Relaxed structures from a DFT study of Sb on Ga's site in GaP (F-43m)

They can include metastable forms and reference structures, such as a clean host or a free molecule. Learned potentials proposed many of the starting structures, and made any amorphous part.

A periodic cell (Ga26P27Sb, charge +1, net moment 1 μB), relaxed in HSE06:
54
Lattice="-8.178 0 8.178 0 8.178 8.178 -8.178 8.178 0" pbc="T T T"
Ga -2.744 2.741 0.036
Ga -5.464 2.757 2.716
Ga -2.733 5.453 2.722
Ga -2.793 0.039 2.786
Ga -0.037 2.756 2.754
Ga -8.171 5.43 2.761
Ga -5.426 8.153 2.751
P -4.091 4.1 4.088
P -6.82 6.821 4.092
P -9.55 9.548 4.104
Ga -5.389 0.034 5.381
Ga -8.141 2.745 5.431
Ga -5.456 5.453 5.447
Ga -2.743 8.143 5.433
Ga -2.723 2.751 5.458
Ga -10.897 5.452 5.459
Ga -8.182 8.183 5.456
Ga -5.457 10.894 5.459
P -6.82 4.1 6.819
P -9.543 6.82 6.813
P -4.1 6.816 6.815
P -12.256 9.547 6.807
P -6.817 9.537 6.816
P -9.529 12.283 6.826
Ga -5.423 2.759 8.143
Ga -13.591 5.427 8.179
Ga -2.77 5.427 8.162
Ga -8.179 5.47 8.177
Ga -10.901 8.183 8.173
Ga -5.459 8.182 8.179
Ga -8.179 10.897 8.175
Sb -8.143 16.259 8.208
P -9.538 4.1 9.536
P -12.266 6.82 9.534
P -6.814 6.819 9.542
P -9.539 9.536 9.537
P -4.109 9.55 9.547
P -6.83 12.288 9.522
P -14.927 9.629 9.607
P -12.268 12.255 9.551
P -9.718 14.902 9.702
Ga -5.461 5.453 10.896
Ga -8.177 8.181 10.897
Ga -10.895 10.893 10.897
P -6.808 9.548 12.248
P -9.54 6.815 12.256
P -12.259 9.547 12.274
P -9.546 12.25 12.276
P -14.985 12.251 12.263
P -12.264 14.968 12.264
Ga -8.192 5.424 13.584
P -14.823 14.89 14.806
P -9.571 9.58 14.961
P -12.253 12.245 14.987

A periodic cell (Ga26P27Sb, charge +1, net moment 1 μB), relaxed in DD-RSH-CAM:
54
Lattice="-8.178 0 8.178 0 8.178 8.178 -8.178 8.178 0" pbc="T T T"
Ga -2.742 2.739 0.036
Ga -5.466 2.757 2.715
Ga -2.736 5.452 2.724
Ga -2.795 0.042 2.787
Ga -0.039 2.755 2.754
Ga -8.172 5.431 2.76
Ga -5.427 8.152 2.75
P -4.092 4.097 4.089
P -6.82 6.822 4.091
P -9.549 9.548 4.106
Ga -5.388 0.038 5.38
Ga -8.14 2.743 5.433
Ga -5.455 5.453 5.446
Ga -2.741 8.142 5.435
Ga -2.722 2.751 5.461
Ga -10.897 5.452 5.458
Ga -8.181 8.182 5.457
Ga -5.457 10.893 5.459
P -6.82 4.102 6.818
P -9.543 6.819 6.813
P -4.1 6.817 6.815
P -12.254 9.547 6.809
P -6.817 9.537 6.816
P -9.529 12.284 6.827
Ga -5.423 2.759 8.141
Ga -13.592 5.428 8.178
Ga -2.769 5.427 8.163
Ga -8.18 5.469 8.178
Ga -10.9 8.181 8.174
Ga -5.46 8.181 8.179
Ga -8.179 10.897 8.175
Sb -8.14 16.254 8.211
P -9.539 4.101 9.537
P -12.267 6.82 9.534
P -6.814 6.818 9.541
P -9.538 9.536 9.537
P -4.111 9.551 9.546
P -6.832 12.29 9.521
P -14.929 9.628 9.604
P -12.268 12.255 9.551
P -9.717 14.909 9.699
Ga -5.46 5.452 10.896
Ga -8.177 8.18 10.896
Ga -10.895 10.893 10.897
P -6.81 9.549 12.246
P -9.541 6.815 12.255
P -12.258 9.548 12.274
P -9.546 12.249 12.276
P -14.985 12.25 12.262
P -12.264 14.967 12.264
Ga -8.192 5.424 13.584
P -14.825 14.897 14.806
P -9.564 9.574 14.966
P -12.252 12.245 14.986

A periodic cell (Ga26P27Sb, charge +2), relaxed in HSE06:
54
Lattice="-8.178 0 8.178 0 8.178 8.178 -8.178 8.178 0" pbc="T T T"
Ga -2.772 2.774 0.041
Ga -5.42 5.419 0.056
Ga -5.443 2.719 2.73
Ga -2.729 5.433 2.732
Ga -2.757 0.043 2.76
Ga -0.043 2.77 2.772
Ga -8.121 5.42 2.759
Ga -5.409 8.12 2.769
P -4.088 4.077 4.092
P -6.81 6.811 4.108
P -9.533 9.533 4.101
Ga -5.421 0.046 5.421
Ga -2.728 2.72 5.449
Ga -8.136 2.769 5.408
Ga -0.054 5.417 5.418
Ga -2.772 8.123 5.404
Ga -5.445 5.436 5.451
Ga -10.896 5.473 5.458
Ga -8.174 8.178 5.467
Ga -5.466 10.904 5.463
P -6.818 4.095 6.82
P -9.538 6.819 6.819
P -4.101 6.814 6.815
P -12.255 9.536 6.822
P -6.814 9.541 6.817
P -9.541 12.249 6.818
Ga -5.41 2.766 8.137
Ga -2.758 5.419 8.128
Sb -8.178 0.027 8.173
Ga -8.178 5.467 8.177
Ga -10.891 8.178 8.182
Ga -5.465 8.178 8.176
Ga -8.177 10.892 8.179
P -9.534 4.095 9.536
P -12.249 6.81 9.546
P -6.818 6.819 9.538
P -9.54 9.542 9.541
P -4.094 9.534 9.534
P -6.813 12.248 9.544
P -14.916 9.604 9.623
P -12.262 12.276 9.553
P -9.586 14.934 9.593
Ga -5.458 5.473 10.896
Ga -8.18 8.18 10.89
Ga -10.893 10.904 10.89
P -9.542 6.813 12.251
P -6.82 9.537 12.257
P -12.269 9.564 12.265
P -14.978 12.28 12.272
P -9.553 12.279 12.26
P -12.268 14.992 12.27
P -9.624 9.61 14.913
P -14.941 14.929 14.942
P -12.275 12.282 14.977

A periodic cell (Ga26P27Sb, charge +1, atomic moments summing to 0.5 μB), relaxed in HSE06:
54
Lattice="-8.178 0 8.178 0 8.178 8.178 -8.178 8.178 0" pbc="T T T"
Ga -2.741 2.741 0.036
Ga -5.461 2.755 2.716
Ga -2.794 0.041 2.788
Ga -0.036 2.757 2.754
Ga -8.176 5.431 2.762
Ga -5.428 8.153 2.75
P -4.091 4.098 4.087
P -6.825 6.822 4.092
P -9.548 9.549 4.101
Ga -5.39 0.042 5.384
Ga -8.14 2.741 5.436
Ga -5.454 5.458 5.445
Ga -2.739 8.142 5.439
Ga -2.722 2.75 5.456
Ga -10.898 5.455 5.457
Ga -8.183 8.187 5.459
Ga -5.455 10.898 5.458
P -6.816 4.101 6.816
P -9.542 6.818 6.814
P -4.1 6.816 6.821
P -12.255 9.55 6.808
P -6.819 9.546 6.818
P -9.535 12.288 6.822
Ga -5.424 2.758 8.143
Ga -13.593 5.43 8.179
Ga -2.771 5.426 8.167
Ga -8.179 5.467 8.177
Ga -10.897 8.187 8.172
Ga -5.462 8.185 8.181
Ga -8.18 10.911 8.176
Sb -8.143 16.258 8.213
P -9.54 4.101 9.539
P -12.264 6.821 9.531
P -6.814 6.817 9.542
P -9.538 9.546 9.537
P -4.106 9.55 9.546
P -6.826 12.292 9.529
P -14.923 9.632 9.61
P -12.274 12.256 9.551
P -9.72 14.904 9.701
Ga -10.911 5.458 10.901
Ga -5.458 5.457 10.899
Ga -8.176 8.185 10.893
Ga -10.898 10.898 10.901
P -6.809 9.55 12.249
P -9.535 6.817 12.256
P -12.258 9.541 12.276
P -9.544 12.25 12.282
P -14.984 12.256 12.261
P -12.267 14.976 12.267
Ga -8.19 5.427 13.586
P -14.833 14.906 14.816
P -9.572 9.58 14.96
P -12.251 12.249 14.989

A periodic cell (Ga26P27Sb), relaxed in HSE06:
54
Lattice="-8.178 0 8.178 0 8.178 8.178 -8.178 8.178 0" pbc="T T T"
Ga -2.653 2.658 0.037
Sb -7.851 7.834 0.326
Ga -2.842 0.055 2.789
P -4.11 4.129 4.068
P -6.85 6.862 4.057
P -9.569 9.573 4.085
Ga -5.389 0.058 5.338
Ga -2.734 2.782 5.441
Ga -5.48 5.497 5.416
Ga -8.199 8.213 5.445
Ga -8.143 2.66 5.524
Ga -10.891 5.438 5.464
Ga -2.652 8.154 5.526
P -6.814 4.124 6.806
P -9.546 6.836 6.81
P -4.113 6.823 6.815
P -12.267 9.576 6.786
P -6.828 9.56 6.815
P -9.547 12.32 6.811
Ga -5.411 2.804 8.145
Ga -2.797 5.437 8.181
Ga -8.181 5.479 8.174
Ga -10.91 8.214 8.157
Ga -5.467 8.196 8.178
Ga -8.192 10.937 8.164
P -9.547 4.123 9.542
P -6.814 6.825 9.543
P -12.296 6.86 9.507
P -9.541 9.561 9.529
P -4.131 9.579 9.545
P -6.859 12.356 9.497
P -12.259 12.253 9.568
P -14.863 9.769 9.663
P -9.829 14.908 9.724
Ga -8.208 2.801 10.943
Ga -10.937 5.495 10.877
Ga -5.457 5.455 10.901
Ga -13.59 8.23 10.942
Ga -8.179 8.197 10.889
Ga -10.885 10.903 10.931
Ga -5.496 10.988 10.86
Ga -8.247 13.631 10.939
P -9.539 6.822 12.244
P -6.811 9.579 12.226
P -12.195 9.532 12.339
P -9.519 12.21 12.34
P -14.967 12.252 12.278
P -12.265 14.966 12.272
Ga -8.174 5.438 13.565
Ga -13.603 10.901 13.65
P -14.806 14.912 14.712
P -12.191 12.207 15.015
P -9.383 9.388 15.151
Ga -13.589 13.627 16.289

A periodic cell (Ga26P27Sb, charge -1, atomic moments summing to 0.5 μB), relaxed in HSE06:
54
Lattice="-8.178 0 8.178 0 8.178 8.178 -8.178 8.178 0" pbc="T T T"
Sb -7.811 7.574 0.353
Ga -5.486 2.8 2.694
Ga -2.834 0.085 2.794
Ga -8.226 5.454 2.78
P -4.096 4.133 4.082
P -6.834 6.847 4.088
P -9.559 9.585 4.103
Ga -5.382 0.089 5.345
Ga -2.709 2.806 5.468
Ga -5.462 5.497 5.451
Ga -8.19 8.209 5.456
P -6.82 4.113 6.802
P -9.546 6.83 6.81
P -4.087 6.845 6.823
P -12.251 9.587 6.8
P -6.821 9.567 6.821
P -9.522 12.353 6.836
Ga -13.57 5.448 8.131
Ga -5.46 2.758 8.156
Ga -8.18 5.468 8.178
Ga -2.79 5.46 8.215
Ga -10.9 8.208 8.167
Ga -5.452 8.207 8.188
Ga -8.177 10.944 8.18
P -9.554 4.111 9.537
P -12.267 6.845 9.523
P -6.816 6.832 9.542
P -9.535 9.567 9.537
P -4.108 9.605 9.534
P -6.839 12.352 9.516
P -14.933 9.628 9.596
P -12.29 12.238 9.553
P -9.847 14.878 9.821
Ga -8.2 2.753 10.893
Ga -10.903 5.496 10.895
Ga -5.457 5.457 10.903
Ga -13.608 8.202 10.925
Ga -8.168 8.207 10.906
Ga -10.901 10.909 10.93
P -14.983 12.233 12.245
P -9.533 6.845 12.272
P -12.223 9.524 12.31
P -6.824 9.606 12.251
P -9.53 12.22 12.327
P -12.274 14.995 12.261
Ga -8.142 5.458 13.568
Ga -13.603 10.908 13.634
Ga -10.908 13.623 13.626
Ga -10.82 8.227 13.716
Ga -8.218 10.854 13.714
P -14.7 14.868 14.682
P -12.203 12.217 15.004
P -9.391 9.429 15.148
Ga -10.822 10.852 16.318

A periodic cell (Ga26P27Sb, charge -2), relaxed in HSE06:
54
Lattice="-8.178 0 8.178 0 8.178 8.178 -8.178 8.178 0" pbc="T T T"
Ga -8.2 5.53 2.733
Ga -2.78 0.152 2.831
P -6.803 6.871 4.048
P -4.099 4.119 4.074
P -9.495 9.636 4.079
Ga -5.427 0.02 5.443
Ga -2.717 2.758 5.449
Ga -5.487 5.478 5.438
Ga -8.179 8.205 5.424
Ga -8.18 2.641 5.541
P -6.797 4.072 6.81
P -9.531 6.82 6.784
P -4.108 6.841 6.776
P -12.271 9.581 6.801
P -6.801 9.56 6.799
P -9.509 12.288 6.768
Ga -2.589 5.619 8.091
Ga -10.902 8.201 8.136
Ga -8.184 10.92 8.146
Ga -10.865 2.711 8.171
Ga -8.16 5.458 8.15
Ga -5.446 8.19 8.171
Ga -13.636 10.897 8.246
Sb -8.581 15.534 8.276
P -15.081 9.506 9.384
P -12.22 12.281 9.431
P -9.53 4.109 9.533
P -12.28 6.846 9.506
P -6.797 6.815 9.535
P -9.536 9.549 9.521
P -4.12 9.6 9.546
P -6.853 12.348 9.486
P -10.29 14.466 10.298
Ga -13.686 8.276 10.807
Ga -16.262 10.903 10.813
Ga -10.912 5.488 10.877
Ga -8.167 8.193 10.891
Ga -10.903 10.958 10.876
Ga -5.506 10.979 10.879
Ga -13.537 13.62 10.851
P -12.25 9.54 12.216
P -14.941 12.26 12.195
P -9.535 6.827 12.256
P -6.804 9.557 12.261
P -9.473 12.174 12.326
P -12.275 15.007 12.297
Ga -8.125 5.426 13.551
Ga -10.899 8.215 13.628
Ga -13.602 10.905 13.587
Ga -10.87 13.606 13.576
P -14.917 14.959 14.849
P -12.225 12.24 14.972
P -9.5 9.422 15.102
Ga -13.599 13.644 16.279

A periodic cell (Ga26P27Sb, charge -4), relaxed in HSE06:
54
Lattice="-8.178 0 8.178 0 8.178 8.178 -8.178 8.178 0" pbc="T T T"
Ga -8.173 10.856 2.75
P -4.122 4.133 4.096
P -6.868 6.824 4.075
P -9.608 9.552 4.12
Ga -2.749 2.783 5.492
Ga -5.502 5.483 5.474
Ga -8.228 8.18 5.461
Ga -5.471 10.922 5.457
Ga -5.991 0.408 5.979
P -6.857 4.086 6.842
P -9.598 6.794 6.816
P -4.103 6.821 6.845
P -6.855 9.542 6.837
P -9.546 12.318 6.815
P -12.294 9.631 6.867
Ga -8.227 5.449 8.214
Ga -10.981 8.167 8.181
Ga -5.483 8.18 8.211
Ga -8.229 10.938 8.203
Ga -2.755 10.852 8.167
Ga -13.704 10.881 8.275
Ga -10.892 13.646 8.252
P -12.344 6.815 9.528
P -15.154 9.495 9.481
P -9.562 9.509 9.55
P -12.283 12.226 9.528
P -6.847 12.323 9.515
P -9.584 4.067 9.575
P -6.831 6.795 9.588
P -4.142 9.553 9.591
P -9.59 15.094 9.555
Ga -13.715 8.247 10.85
Ga -10.918 5.514 10.897
Ga -10.935 10.875 10.921
Ga -5.523 10.965 10.898
Ga -13.623 13.539 10.907
Ga -8.281 13.65 10.861
Ga -10.947 16.33 10.927
Ga -8.197 8.169 10.972
P -12.19 14.851 12.181
P -9.549 6.812 12.329
P -12.302 9.509 12.289
P -6.882 9.634 12.284
P -15.058 12.243 12.279
P -9.537 12.222 12.269
Ga -10.917 13.533 13.611
Ga -10.871 8.242 13.701
Ga -8.292 10.877 13.696
P -13.765 14.63 13.747
Ga -16.16 13.827 13.766
P -12.28 12.231 15.048
P -9.496 9.479 15.149
Sb -15.83 15.543 15.815
Ga -13.774 13.823 16.131

A periodic cell (Ga26P27Sb, charge -3, atomic moments summing to 0.5 μB), relaxed in HSE06:
54
Lattice="-8.178 0 8.178 0 8.178 8.178 -8.178 8.178 0" pbc="T T T"
Ga -8.197 5.599 2.608
Ga -2.809 0.17 2.798
P -6.795 6.851 4.042
P -4.091 4.111 4.068
P -9.505 9.617 4.069
Ga -2.704 2.758 5.448
Ga -5.469 5.483 5.441
Ga -8.172 8.186 5.404
P -6.796 4.062 6.784
P -9.533 6.814 6.771
P -4.068 6.847 6.773
P -6.8 9.546 6.785
P -12.271 9.563 6.779
P -9.522 12.285 6.792
Ga -8.149 5.451 8.132
Ga -10.909 8.19 8.13
Ga -8.169 10.913 8.146
Ga -2.616 5.604 8.162
Ga -5.423 8.184 8.157
Ga -13.656 10.854 8.221
Sb -8.603 15.388 8.555
P -15.096 9.469 9.39
P -12.256 12.244 9.435
P -9.529 4.105 9.511
P -12.278 6.833 9.506
P -6.788 6.811 9.521
P -9.532 9.534 9.513
P -4.089 9.613 9.496
P -6.815 12.292 9.496
P -10.452 14.434 10.427
Ga -8.097 2.713 10.808
Ga -13.678 8.272 10.816
Ga -10.898 5.484 10.876
Ga -8.152 8.19 10.89
Ga -10.895 10.949 10.875
Ga -5.475 10.941 10.861
Ga -13.554 13.612 10.86
P -12.235 9.531 12.217
P -14.967 12.26 12.212
P -9.525 6.832 12.26
P -6.792 9.555 12.256
P -9.447 12.223 12.251
P -12.313 15.012 12.305
Ga -10.87 13.607 13.54
Ga -13.596 10.903 13.579
Ga -16.301 13.624 13.6
Ga -10.843 8.264 13.657
Ga -8.219 10.842 13.652
Ga -13.658 16.338 13.652
P -12.228 12.258 14.953
P -14.985 14.999 14.957
P -9.414 9.453 15.087
Ga -10.828 10.885 16.267
Ga -13.62 13.63 16.275

A periodic cell (Ga26P27Sb, charge -2, atomic moments summing to 0.9 μB), relaxed in HSE06:
54
Lattice="-8.178 0 8.178 0 8.178 8.178 -8.178 8.178 0" pbc="T T T"
Ga -2.777 0.124 2.752
P -6.804 6.847 4.044
P -4.082 4.12 4.063
P -9.514 9.601 4.065
Ga -2.703 2.77 5.446
Ga -5.462 5.478 5.434
Ga -8.177 8.19 5.413
P -6.801 4.076 6.786
P -9.535 6.821 6.779
P -4.069 6.844 6.779
P -12.256 9.561 6.772
P -6.808 9.552 6.789
P -9.506 12.32 6.793
Ga -8.158 5.456 8.139
Ga -10.904 8.196 8.139
Ga -2.717 5.487 8.15
Ga -5.433 8.188 8.157
Ga -13.656 10.85 8.174
Ga -8.173 10.925 8.154
Sb -8.559 15.677 8.592
P -15.063 9.494 9.423
P -9.528 4.098 9.509
P -12.275 6.838 9.51
P -6.795 6.818 9.518
P -9.53 9.546 9.515
P -4.087 9.602 9.495
P -12.3 12.214 9.468
P -6.812 12.313 9.489
P -10.331 14.404 10.282
Ga -8.118 2.722 10.832
Ga -13.66 8.252 10.835
Ga -10.89 5.485 10.869
Ga -8.156 8.195 10.886
Ga -10.897 10.938 10.883
Ga -5.467 10.947 10.862
Ga -13.576 13.624 10.871
Ga -8.179 13.677 10.855
P -12.246 9.534 12.235
P -6.787 9.558 12.242
P -14.976 12.274 12.228
P -9.527 6.837 12.255
P -9.475 12.213 12.283
P -12.289 15.021 12.274
Ga -10.848 8.247 13.646
Ga -8.185 10.847 13.644
Ga -13.607 10.911 13.591
Ga -10.884 13.623 13.558
Ga -16.286 13.673 13.61
Ga -13.629 16.342 13.618
P -12.241 12.273 14.958
P -14.973 15.065 14.958
P -9.433 9.481 15.057
Ga -10.847 10.895 16.278
Ga -13.628 13.668 16.269

A periodic cell (Ga26P27Sb, charge +2), relaxed in DD-RSH-CAM:
54
Lattice="-8.178 0 8.178 0 8.178 8.178 -8.178 8.178 0" pbc="T T T"
Ga -2.77 2.771 0.046
Ga -5.419 5.418 0.056
Ga -5.444 2.722 2.733
Ga -2.729 5.436 2.731
Ga -2.76 0.051 2.763
Ga -0.046 2.769 2.77
Ga -8.118 5.415 2.76
Ga -5.406 8.117 2.769
P -4.086 4.08 4.09
P -6.811 6.813 4.11
P -9.533 9.537 4.105
Ga -5.419 0.047 5.419
Ga -2.731 2.723 5.449
Ga -8.13 2.769 5.406
Ga -5.445 5.435 5.449
Ga -0.054 5.419 5.419
Ga -2.77 8.119 5.405
Ga -10.896 5.474 5.461
Ga -8.175 8.179 5.468
Ga -5.467 10.901 5.466
P -6.82 4.099 6.822
P -9.537 6.82 6.819
P -4.105 6.814 6.815
P -12.254 9.534 6.823
P -6.816 9.54 6.818
P -9.538 12.247 6.816
Ga -5.409 2.767 8.133
Ga -2.756 5.417 8.123
Sb -8.185 0.023 8.179
Ga -8.178 5.469 8.179
Ga -10.888 8.178 8.18
Ga -5.466 8.179 8.176
Ga -8.177 10.889 8.178
P -9.534 4.099 9.535
P -12.247 6.813 9.542
P -6.817 6.82 9.537
P -9.539 9.54 9.54
P -4.101 9.537 9.534
P -6.812 12.245 9.541
P -14.923 9.597 9.613
P -12.261 12.278 9.557
P -9.587 14.936 9.595
Ga -5.461 5.472 10.896
Ga -8.179 8.178 10.887
Ga -10.891 10.901 10.888
P -9.54 6.814 12.248
P -6.821 9.535 12.253
P -12.268 9.568 12.266
P -14.976 12.278 12.273
P -9.559 12.279 12.261
P -12.267 14.987 12.267
P -9.613 9.604 14.919
P -14.946 14.94 14.949
P -12.274 12.279 14.975

A periodic cell (Ga26P27Sb, charge +1, atomic moments summing to 0.5 μB), relaxed in DD-RSH-CAM:
54
Lattice="-8.178 0 8.178 0 8.178 8.178 -8.178 8.178 0" pbc="T T T"
Ga -2.74 2.738 0.042
Ga -5.466 2.761 2.716
Ga -2.737 5.458 2.727
Ga -5.428 8.149 2.747
Ga -2.8 0.048 2.792
Ga -0.042 2.758 2.755
Ga -8.181 5.436 2.76
P -4.093 4.098 4.089
P -6.827 6.823 4.093
P -9.551 9.551 4.106
Ga -5.38 0.043 5.372
Ga -8.137 2.733 5.439
Ga -5.454 5.458 5.445
Ga -2.735 8.137 5.439
Ga -2.723 2.755 5.46
Ga -10.895 5.455 5.457
Ga -8.185 8.188 5.461
Ga -5.455 10.895 5.459
P -6.818 4.104 6.816
P -9.541 6.82 6.814
P -4.103 6.819 6.823
P -12.252 9.549 6.807
P -6.821 9.546 6.82
P -9.532 12.293 6.825
Ga -5.426 2.753 8.138
Ga -13.595 5.431 8.172
Ga -2.77 5.43 8.17
Ga -8.18 5.468 8.178
Ga -10.896 8.185 8.172
Ga -5.464 8.187 8.182
Ga -8.181 10.911 8.177
Sb -8.135 16.24 8.219
P -9.542 4.106 9.541
P -12.264 6.82 9.527
P -6.816 6.818 9.54
P -9.537 9.544 9.535
P -4.113 9.554 9.548
P -6.831 12.299 9.525
P -14.939 9.619 9.597
P -12.276 12.253 9.553
P -9.719 14.926 9.698
Ga -5.459 5.457 10.895
Ga -8.175 8.184 10.892
Ga -10.895 10.897 10.898
P -6.809 9.549 12.245
P -9.532 6.815 12.254
P -12.256 9.543 12.275
P -9.545 12.246 12.285
P -14.978 12.253 12.258
P -12.264 14.967 12.263
Ga -8.183 5.427 13.586
P -14.833 14.927 14.815
P -9.554 9.557 14.982
P -12.247 12.247 14.983

A periodic cell (Ga26P27Sb), relaxed in DD-RSH-CAM:
54
Lattice="-8.178 0 8.178 0 8.178 8.178 -8.178 8.178 0" pbc="T T T"
Ga -2.647 2.651 0.036
Sb -7.838 7.827 0.33
Ga -2.841 0.061 2.784
Ga -0.035 2.797 2.763
P -4.115 4.127 4.071
P -6.852 6.866 4.062
P -9.571 9.574 4.088
Ga -5.383 0.059 5.33
Ga -2.737 2.782 5.445
Ga -5.484 5.498 5.418
Ga -8.14 2.652 5.525
Ga -10.889 5.436 5.46
Ga -8.202 8.214 5.451
Ga -2.643 8.151 5.53
P -6.817 4.124 6.806
P -9.549 6.835 6.812
P -4.114 6.825 6.814
P -12.267 9.572 6.787
P -6.829 9.562 6.816
P -9.547 12.322 6.813
Ga -5.413 2.8 8.141
Ga -2.792 5.444 8.182
Ga -8.184 5.477 8.176
Ga -10.912 8.21 8.162
Ga -5.468 8.198 8.178
Ga -8.194 10.936 8.168
P -9.553 4.125 9.543
P -6.817 6.826 9.54
P -12.3 6.86 9.509
P -9.543 9.56 9.53
P -4.135 9.585 9.544
P -6.863 12.363 9.493
P -12.26 12.254 9.565
P -14.877 9.755 9.652
P -9.811 14.93 9.71
Ga -10.945 5.494 10.881
Ga -5.459 5.456 10.896
Ga -13.594 8.229 10.945
Ga -8.181 8.194 10.89
Ga -10.886 10.905 10.929
Ga -5.504 10.995 10.857
Ga -8.243 13.64 10.938
P -9.538 6.817 12.245
P -6.811 9.58 12.22
P -12.191 9.532 12.34
P -9.515 12.209 12.339
P -14.965 12.25 12.275
P -12.262 14.962 12.265
Ga -8.17 5.437 13.569
Ga -13.603 10.899 13.648
P -14.812 14.928 14.722
P -12.187 12.205 15.013
P -9.363 9.37 15.168
Ga -13.589 13.627 16.289

A periodic cell (Ga26P27Sb, charge -1, atomic moments summing to 0.5 μB), relaxed in DD-RSH-CAM:
54
Lattice="-8.178 0 8.178 0 8.178 8.178 -8.178 8.178 0" pbc="T T T"
Sb -7.796 7.568 0.36
Ga -5.492 2.802 2.694
Ga -2.833 0.092 2.788
Ga -8.223 5.461 2.775
P -4.097 4.128 4.086
P -6.834 6.847 4.091
P -9.56 9.586 4.106
Ga -5.378 0.092 5.335
Ga -2.709 2.804 5.475
Ga -5.461 5.495 5.451
Ga -8.19 8.209 5.458
P -6.822 4.114 6.8
P -9.545 6.83 6.812
P -4.089 6.848 6.822
P -12.251 9.583 6.802
P -6.821 9.569 6.822
P -9.519 12.355 6.838
Ga -13.573 5.447 8.128
Ga -5.465 2.753 8.153
Ga -8.18 5.467 8.18
Ga -2.786 5.467 8.213
Ga -10.901 8.203 8.171
Ga -5.453 8.208 8.19
Ga -8.178 10.942 8.183
P -9.558 4.113 9.537
P -12.269 6.84 9.524
P -6.818 6.834 9.542
P -9.537 9.565 9.538
P -4.112 9.613 9.532
P -12.291 12.239 9.549
P -6.841 12.355 9.513
P -14.945 9.611 9.586
P -9.828 14.901 9.803
Ga -8.205 2.75 10.89
Ga -10.908 5.492 10.901
Ga -5.457 5.458 10.899
Ga -13.61 8.197 10.925
Ga -8.171 8.205 10.91
Ga -10.901 10.913 10.927
P -14.98 12.232 12.24
P -9.536 6.844 12.275
P -12.221 9.525 12.307
P -6.829 9.61 12.251
P -9.527 12.222 12.324
P -12.27 14.992 12.255
Ga -8.14 5.457 13.569
Ga -13.603 10.906 13.632
Ga -10.904 13.625 13.624
Ga -10.817 8.231 13.722
Ga -8.227 10.85 13.722
P -14.71 14.887 14.692
P -12.201 12.217 15
P -9.372 9.406 15.17
Ga -10.818 10.847 16.314

A periodic cell (Ga26P27Sb, charge -2), relaxed in DD-RSH-CAM:
54
Lattice="-8.178 0 8.178 0 8.178 8.178 -8.178 8.178 0" pbc="T T T"
Ga -5.51 2.807 2.704
Ga -8.209 5.519 2.739
Ga -2.777 0.166 2.839
P -6.806 6.871 4.044
P -4.099 4.125 4.073
P -9.486 9.644 4.086
Ga -5.422 0.024 5.438
Ga -2.723 2.759 5.448
Ga -5.489 5.479 5.434
Ga -8.179 8.201 5.426
Ga -8.171 2.629 5.551
P -6.795 4.078 6.811
P -9.535 6.822 6.786
P -4.115 6.836 6.784
P -12.268 9.582 6.802
P -6.8 9.559 6.798
P -9.508 12.282 6.766
Ga -8.161 5.459 8.149
Ga -2.576 5.62 8.087
Ga -10.902 8.201 8.142
Ga -8.181 10.918 8.147
Ga -10.862 2.706 8.178
Ga -5.448 8.191 8.174
Ga -13.636 10.899 8.247
Sb -8.58 15.541 8.261
P -15.093 9.5 9.371
P -12.216 12.289 9.424
P -9.532 4.116 9.533
P -12.281 6.845 9.505
P -6.797 6.814 9.535
P -9.534 9.554 9.522
P -4.125 9.603 9.55
P -6.856 12.352 9.489
P -10.292 14.477 10.294
Ga -8.081 2.729 10.807
Ga -13.692 8.279 10.802
Ga -13.531 13.622 10.845
Ga -10.913 5.492 10.881
Ga -8.168 8.189 10.888
Ga -10.91 10.958 10.874
P -12.256 9.543 12.217
P -14.933 12.262 12.19
P -9.529 6.824 12.258
P -6.806 9.555 12.256
P -9.474 12.16 12.332
P -12.269 15.003 12.298
Ga -10.91 8.2 13.623
Ga -13.602 10.907 13.589
Ga -16.298 13.599 13.553
Ga -10.864 13.603 13.574
P -14.922 14.969 14.851
P -12.218 12.239 14.971
P -9.501 9.396 15.108
Ga -13.598 13.643 16.28

A periodic cell (Ga26P27Sb, charge -4), relaxed in DD-RSH-CAM:
54
Lattice="-8.178 0 8.178 0 8.178 8.178 -8.178 8.178 0" pbc="T T T"
Ga -8.173 10.852 2.744
P -4.127 4.132 4.102
P -6.868 6.826 4.077
P -9.607 9.554 4.123
Ga -2.749 2.783 5.493
Ga -5.505 5.483 5.478
Ga -8.227 8.182 5.465
Ga -5.471 10.924 5.459
Ga -5.992 0.398 5.978
P -6.858 4.084 6.846
P -9.598 6.794 6.817
P -4.106 6.824 6.845
P -6.855 9.545 6.84
P -9.541 12.324 6.81
P -12.291 9.625 6.868
Ga -8.229 5.447 8.217
Ga -10.979 8.162 8.187
Ga -5.484 8.182 8.214
Ga -2.749 10.848 8.167
Ga -8.229 10.941 8.203
Ga -10.889 13.654 8.249
Ga -13.71 10.872 8.277
P -12.352 6.812 9.53
P -15.175 9.479 9.465
P -12.283 12.226 9.525
P -6.843 12.331 9.51
P -9.573 15.113 9.534
P -9.587 4.067 9.578
P -6.833 6.796 9.589
P -9.563 9.511 9.55
P -4.144 9.556 9.593
Ga -13.723 8.252 10.848
Ga -10.926 5.508 10.902
Ga -10.935 10.879 10.925
Ga -5.523 10.969 10.897
Ga -13.62 13.546 10.906
Ga -8.28 13.662 10.856
Ga -10.94 16.335 10.923
Ga -8.203 8.167 10.971
P -12.194 14.866 12.184
P -9.553 6.809 12.333
P -12.302 9.511 12.29
P -6.882 9.631 12.28
P -15.057 12.242 12.272
P -9.533 12.224 12.27
Ga -10.918 13.539 13.606
Ga -10.869 8.247 13.709
Ga -8.292 10.868 13.705
P -13.763 14.616 13.745
Ga -16.156 13.828 13.762
P -12.274 12.23 15.049
P -9.48 9.463 15.17
Sb -15.825 15.525 15.806
Ga -13.777 13.821 16.127
